Orthorhombic InGa2N2Sb from first principles

InGa2N2Sb was modelled from InGa2As2Sb (Imm2; itself made from GaAs by substitution) by replacing As by N.

How was it computed?
Structure relaxed by PBEsol in the program VASP. Relaxed separately: the machine-learned potential PET-OMat-S.

Computing times, on virtual CPUs of a shared server
Method | k-points | One run
PBEsol (VASP) | 8×8×8 | 1.9 min on 1 CPU
r2SCAN (VASP) | 8×8×8 | 4.9 min on 2 CPUs
PET-OMat-S | n/a | under 1 s on 1 CPU
One run is the wall time to compute the 6-atom cell from scratch, at fixed geometry with those k-points, plus any analysis of its bands, orbitals and charges, which differs between methods.

The cell's proportions changed by 26% as it relaxed. The density of states is a broadened average over interpolated bands, and can be 20% or more from the value at the Fermi level itself. PBEsol: This metal's shear constants change too much with the k-mesh or smearing to give.

Where are the atoms?
{"space_group": "Imm2 (No. 44)", "abc_angstrom": [3.2, 12.113, 5.236], "angles": [90, 90, 90], "sites": [["Ga", "4d", 0, 0.2903, 0.0465], ["N", "4d", 0, 0.1972, 0.7508], ["In", "2a", 0, 0, 0.834], ["Sb", "2b", 0.5, 0, 0.3214]]}

What is known of its stability?
At 0 K, PBEsol finds no imaginary vibration at the zone centre.

What does the calculation predict?
Property | PBEsol | PET-OMat-S
Formation energy (eV/atom) | −0.149 | −0.064
Volume per atom (Å³) | 16.91 | 17.76
Bulk modulus (GPa) | 93 | 77
Density of states at E_F (states/eV per atom) | 0.17 | n/a
Highest phonon at Γ (cm⁻¹) | 635 | 601

It has no band gap in PBEsol.